Relaxed structures: In2Ga2P3Sb

A uniaxial stress strained In2Ga2P3Sb along [100]. Positive strain is tensile. Indices refer to the conventional cell of the ordered crystal (Amm2). On the tetragonal axes of the simpler crystal in which P and Sb aren't told apart, [100] is of the type <100>. The atoms and the rest of the lattice relaxed, so that the only stress is the imposed one.

In2Ga2P3Sb (Amm2), relaxed in PBE+D4 (VASP):
{"group": "Amm2", "cell": {"a": 4.123, "b": 8.196, "c": 11.749}, "sites": [["Ga", "2b", 0.5, 0, 0.5139], ["Ga", "2b", 0.5, 0, 0.9987], ["In", "4d", 0, 0.2357, 0.7432], ["P", "2a", 0, 0, 0.8862], ["P", "4e", 0.5, 0.2495, 0.1156], ["Sb", "2a", 0, 0, 0.3837]]}

In2Ga2P3Sb (Amm2), relaxed in r2SCAN (VASP):
{"group": "Amm2", "cell": {"a": 4.139, "b": 8.219, "c": 11.775}, "sites": [["Ga", "2b", 0.5, 0, 0.5135], ["Ga", "2b", 0.5, 0, 0.9982], ["In", "4d", 0, 0.2371, 0.7434], ["P", "2a", 0, 0, 0.8854], ["P", "4e", 0.5, 0.2498, 0.1157], ["Sb", "2a", 0, 0, 0.3847]]}

In2Ga2P3Sb (Amm2), relaxed in LDA (SIESTA):
{"group": "Amm2", "cell": {"a": 4.107, "b": 8.167, "c": 11.676}, "sites": [["Ga", "2b", 0.5, 0, 0.5134], ["Ga", "2b", 0.5, 0, 0.9988], ["In", "4d", 0, 0.2362, 0.7434], ["P", "2a", 0, 0, 0.8857], ["P", "4e", 0.5, 0.2498, 0.1158], ["Sb", "2a", 0, 0, 0.3836]]}

In2Ga2P3Sb (Amm2), -0.8% uniaxial strain along [100], relaxed in PBE (Quantum ESPRESSO):
{"group": "Amm2", "cell": {"a": 4.149, "b": 8.322, "c": 11.952}, "sites": [["Ga", "2b", 0.5, 0, 0.5141], ["Ga", "2b", 0.5, 0, 0.9986], ["In", "4d", 0, 0.2365, 0.7437], ["P", "2a", 0, 0, 0.8851], ["P", "4e", 0.5, 0.2499, 0.6155], ["Sb", "2a", 0, 0, 0.3837]]}

In2Ga2P3Sb (Amm2), -0.8% uniaxial strain along [100], relaxed in PBE+D4 (VASP):
{"group": "Amm2", "cell": {"a": 4.09, "b": 8.197, "c": 11.796}, "sites": [["Ga", "2b", 0.5, 0, 0.5143], ["Ga", "2b", 0.5, 0, 0.9988], ["In", "4d", 0, 0.2358, 0.7436], ["P", "2a", 0, 0, 0.8858], ["P", "4e", 0.5, 0.2494, 0.1153], ["Sb", "2a", 0, 0, 0.3834]]}

In2Ga2P3Sb (Amm2), -0.8% uniaxial strain along [100], relaxed in r2SCAN (VASP):
{"group": "Amm2", "cell": {"a": 4.106, "b": 8.22, "c": 11.817}, "sites": [["Ga", "2b", 0.5, 0, 0.5138], ["Ga", "2b", 0.5, 0, 0.9983], ["In", "4d", 0, 0.2371, 0.7437], ["P", "2a", 0, 0, 0.8852], ["P", "4e", 0.5, 0.2498, 0.1155], ["Sb", "2a", 0, 0, 0.3844]]}

In2Ga2P3Sb (Amm2), -0.8% uniaxial strain along [100], relaxed in LDA (SIESTA):
{"group": "Amm2", "cell": {"a": 4.074, "b": 8.169, "c": 11.721}, "sites": [["Ga", "2b", 0.5, 0, 0.5139], ["Ga", "2b", 0.5, 0, 0.9989], ["In", "4d", 0, 0.2362, 0.7438], ["P", "2a", 0, 0, 0.8854], ["P", "4e", 0.5, 0.2497, 0.1155], ["Sb", "2a", 0, 0, 0.3832]]}

In2Ga2P3Sb (Amm2), -1.6% uniaxial strain along [100], relaxed in PBE (Quantum ESPRESSO):
{"group": "Amm2", "cell": {"a": 4.116, "b": 8.324, "c": 11.995}, "sites": [["Ga", "2b", 0.5, 0, 0.5145], ["Ga", "2b", 0.5, 0, 0.9986], ["In", "4d", 0, 0.2365, 0.7441], ["P", "2a", 0, 0, 0.8849], ["P", "4e", 0.5, 0.25, 0.6152], ["Sb", "2a", 0, 0, 0.3834]]}

In2Ga2P3Sb (Amm2), -1.6% uniaxial strain along [100], relaxed in PBE+D4 (VASP):
{"group": "Amm2", "cell": {"a": 4.057, "b": 8.198, "c": 11.842}, "sites": [["Ga", "2b", 0.5, 0, 0.5148], ["Ga", "2b", 0.5, 0, 0.9988], ["In", "4d", 0, 0.2359, 0.744], ["P", "2a", 0, 0, 0.8855], ["P", "4e", 0.5, 0.2493, 0.1149], ["Sb", "2a", 0, 0, 0.3831]]}

In2Ga2P3Sb (Amm2), -1.6% uniaxial strain along [100], relaxed in r2SCAN (VASP):
{"group": "Amm2", "cell": {"a": 4.073, "b": 8.221, "c": 11.861}, "sites": [["Ga", "2b", 0.5, 0, 0.5141], ["Ga", "2b", 0.5, 0, 0.9984], ["In", "4d", 0, 0.2371, 0.7441], ["P", "2a", 0, 0, 0.885], ["P", "4e", 0.5, 0.2498, 0.1152], ["Sb", "2a", 0, 0, 0.384]]}

In2Ga2P3Sb (Amm2), -1.6% uniaxial strain along [100], relaxed in LDA (SIESTA):
{"group": "Amm2", "cell": {"a": 4.041, "b": 8.171, "c": 11.766}, "sites": [["Ga", "2b", 0.5, 0, 0.5143], ["Ga", "2b", 0.5, 0, 0.999], ["In", "4d", 0, 0.2363, 0.7442], ["P", "2a", 0, 0, 0.885], ["P", "4e", 0.5, 0.2497, 0.1152], ["Sb", "2a", 0, 0, 0.3829]]}

In2Ga2P3Sb (Amm2), -2.4% uniaxial strain along [100], relaxed in PBE (Quantum ESPRESSO):
{"group": "Amm2", "cell": {"a": 4.082, "b": 8.326, "c": 12.037}, "sites": [["Ga", "2b", 0.5, 0, 0.5149], ["Ga", "2b", 0.5, 0, 0.9987], ["In", "4d", 0, 0.2366, 0.7444], ["P", "2a", 0, 0, 0.8846], ["P", "4e", 0.5, 0.2499, 0.1149], ["Sb", "2a", 0, 0, 0.3831]]}

In2Ga2P3Sb (Amm2), -2.4% uniaxial strain along [100], relaxed in PBE+D4 (VASP):
{"group": "Amm2", "cell": {"a": 4.024, "b": 8.199, "c": 11.888}, "sites": [["Ga", "2b", 0.5, 0, 0.5152], ["Ga", "2b", 0.5, 0, 0.9989], ["In", "4d", 0, 0.236, 0.7443], ["P", "2a", 0, 0, 0.8852], ["P", "4e", 0.5, 0.2492, 0.1146], ["Sb", "2a", 0, 0, 0.3828]]}

In2Ga2P3Sb (Amm2), -2.4% uniaxial strain along [100], relaxed in r2SCAN (VASP):
{"group": "Amm2", "cell": {"a": 4.04, "b": 8.222, "c": 11.903}, "sites": [["Ga", "2b", 0.5, 0, 0.5143], ["Ga", "2b", 0.5, 0, 0.9987], ["In", "4d", 0, 0.237, 0.7444], ["P", "2a", 0, 0, 0.8849], ["P", "4e", 0.5, 0.2498, 0.1148], ["Sb", "2a", 0, 0, 0.3835]]}

In2Ga2P3Sb (Amm2), -2.4% uniaxial strain along [100], relaxed in LDA (SIESTA):
{"group": "Amm2", "cell": {"a": 4.008, "b": 8.173, "c": 11.81}, "sites": [["Ga", "2b", 0.5, 0, 0.5147], ["Ga", "2b", 0.5, 0, 0.9991], ["In", "4d", 0, 0.2363, 0.7445], ["P", "2a", 0, 0, 0.8847], ["P", "4e", 0.5, 0.2496, 0.1149], ["Sb", "2a", 0, 0, 0.3826]]}

In2Ga2P3Sb (Amm2), -2.4% uniaxial strain along [100], other dimensions held, relaxed in PBE (Quantum ESPRESSO):
{"group": "Amm2", "cell": {"a": 4.082, "b": 8.32, "c": 11.908}, "sites": [["Ga", "2b", 0.5, 0, 0.5148], ["Ga", "2b", 0.5, 0, 0.999], ["In", "4d", 0, 0.2362, 0.7444], ["P", "2a", 0, 0, 0.885], ["P", "4e", 0.5, 0.2499, 0.1148], ["Sb", "2a", 0, 0, 0.3828]]}

In2Ga2P3Sb (Amm2), -2.4% uniaxial strain along [100], other dimensions held, relaxed in PBE+D4 (VASP):
{"group": "Amm2", "cell": {"a": 4.024, "b": 8.197, "c": 11.75}, "sites": [["Ga", "2b", 0.5, 0, 0.5151], ["Ga", "2b", 0.5, 0, 0.9993], ["In", "4d", 0, 0.2355, 0.7443], ["P", "2a", 0, 0, 0.8857], ["P", "4e", 0.5, 0.2493, 0.1145], ["Sb", "2a", 0, 0, 0.3824]]}

In2Ga2P3Sb (Amm2), -2.4% uniaxial strain along [100], other dimensions held, relaxed in r2SCAN (VASP):
{"group": "Amm2", "cell": {"a": 4.04, "b": 8.219, "c": 11.776}, "sites": [["Ga", "2b", 0.5, 0, 0.5141], ["Ga", "2b", 0.5, 0, 0.9993], ["In", "4d", 0, 0.2363, 0.7444], ["P", "2a", 0, 0, 0.8854], ["P", "4e", 0.5, 0.25, 0.1147], ["Sb", "2a", 0, 0, 0.3831]]}

In2Ga2P3Sb (Amm2), -2.4% uniaxial strain along [100], other dimensions held, relaxed in LDA (SIESTA):
{"group": "Amm2", "cell": {"a": 4.008, "b": 8.167, "c": 11.677}, "sites": [["Ga", "2b", 0.5, 0, 0.5147], ["Ga", "2b", 0.5, 0, 0.9994], ["In", "4d", 0, 0.2359, 0.7445], ["P", "2a", 0, 0, 0.8852], ["P", "4e", 0.5, 0.2495, 0.1148], ["Sb", "2a", 0, 0, 0.3824]]}
